Tetragonal V4GaPb from first principles

This crystal was derived from V4GaGe (P4/mmm) by replacing Ge by Pb.

How was it computed?
r2SCAN: meta-GGA DFT (our DFT code), gave the structure
HSE06: hybrid DFT (our DFT code), relaxed for itself
PBEsol: plane-wave DFT (our DFT code), relaxed for itself
SevenNet-l3i5: machine-learned potential, relaxed for itself

Computing times, on virtual CPUs of a shared AMD EPYC server
Method | k-points | One run
r2SCAN (our DFT code) | 11×11×4 | 33 s on 1 CPU
r2SCAN (VASP) | 11×11×4 | not given
PBEsol (our DFT code) | 11×11×4 | 23 s on 1 CPU
v2-sregTM (VASP) | 11×11×4 | not given
SCAN (GPAW) | 11×11×4 | not given
HSE06 (our DFT code) | 9×9×3 | 47 s on 2 CPUs
SevenNet-l3i5 | n/a | under 1 s on 1 CPU
One run is the wall time to compute the 6-atom cell from scratch, at fixed geometry with those k-points, plus any analysis of its bands, orbitals and charges, which differs between methods.

HSE06 tends to make a metal's bands too wide and its moments too large, so a GGA is often nearer to measurement. The density of states is a broadened average over interpolated bands, and can be 20% or more from the value at the Fermi level itself.

What does the calculation predict?
Property | r2SCAN | HSE06 | PBEsol | SevenNet-l3i5
Formation energy (eV/atom) | −0.008 | −0.043 | 0.001 | 0.015
Volume per atom (Å³) | 15.13 | 14.94 | 14.85 | 15.48
Bulk modulus (GPa) | n/a | 162 | 155 | 162
Density of states at E_F (states/eV per atom) | 0.59 | 0.38 | 0.65 | n/a
Shear modulus (GPa) | n/a | 88 | 82 | 47
Debye temperature from elasticity (K) | n/a | 422 | 408 | 316
Highest phonon at Γ (cm⁻¹) | 341 | 357 | 340 | 272

It has no band gap in r2SCAN, and the states at the Fermi level are mainly V d. It has none in HSE06 either.

What is known of its stability?
At 0 K, r2SCAN finds no imaginary vibration at the zone centre.

Where are the atoms?
data_V4GaPb
_symmetry_space_group_name_H-M 'P4/mmm'
_symmetry_Int_Tables_number 123
_cell_length_a 3.216
_cell_length_b 3.216
_cell_length_c 8.779
_cell_angle_alpha 90
_cell_angle_beta 90
_cell_angle_gamma 90
loop_
_atom_site_label
_atom_site_fract_x
_atom_site_fract_y
_atom_site_fract_z
V1 0 0 0.2982
V2 0.5 0.5 0.1688
Ga1 0 0 0
Pb1 0.5 0.5 0.5